Relaxed structures: HfZr

In strained HfZr, one Zr atom in 18 was replaced by Nb or Ta. All runs used one cell of 36 atoms, in which the atoms and the lattice normal to the strained plane relaxed.

HfZr (P-6m2), under +2% of biaxial strain in the (0001) plane, relaxed in PBEsol (Quantum ESPRESSO):
{"group": "P-6m2", "cell": {"a": 3.232, "c": 4.993}, "sites": [["Hf", "1d", "1/3", "2/3", 0.5], ["Zr", "1a", 0, 0, 0]]}

Nb substituting for Zr in HfZr (P-6m2), under +2% of biaxial strain in the (0001) plane, 1 in 18, relaxed in PBEsol (Quantum ESPRESSO):
{"group": "P-6m2", "cell": {"a": 9.695, "c": 9.949}, "sites": [["Hf", "6n", 0.1092, 0.2184, 0.2472], ["Hf", "6n", 0.1117, 0.5558, 0.2489], ["Hf", "6n", 0.4453, 0.2226, 0.2504], ["Nb", "1a", 0, 0, 0], ["Zr", "1b", 0, 0, 0.5], ["Zr", "1c", "1/3", "2/3", 0], ["Zr", "1d", "1/3", "2/3", 0.5], ["Zr", "1e", "2/3", "1/3", 0], ["Zr", "1f", "2/3", "1/3", 0.5], ["Zr", "6l", 0.3318, 0.002, 0], ["Zr", "6m", 0.0008, 0.3339, 0.5]]}

Ta substituting for Zr in HfZr (P-6m2), under +2% of biaxial strain in the (0001) plane, 1 in 18, relaxed in PBEsol (Quantum ESPRESSO):
{"group": "P-6m2", "cell": {"a": 9.695, "c": 9.947}, "sites": [["Hf", "6n", 0.109, 0.218, 0.247], ["Hf", "6n", 0.1116, 0.5558, 0.2489], ["Hf", "6n", 0.4457, 0.2228, 0.2505], ["Ta", "1a", 0, 0, 0], ["Zr", "1b", 0, 0, 0.5], ["Zr", "1c", "1/3", "2/3", 0], ["Zr", "1d", "1/3", "2/3", 0.5], ["Zr", "1e", "2/3", "1/3", 0], ["Zr", "1f", "2/3", "1/3", 0.5], ["Zr", "6l", 0.3307, 0.0017, 0], ["Zr", "6m", 0.0008, 0.3339, 0.5]]}
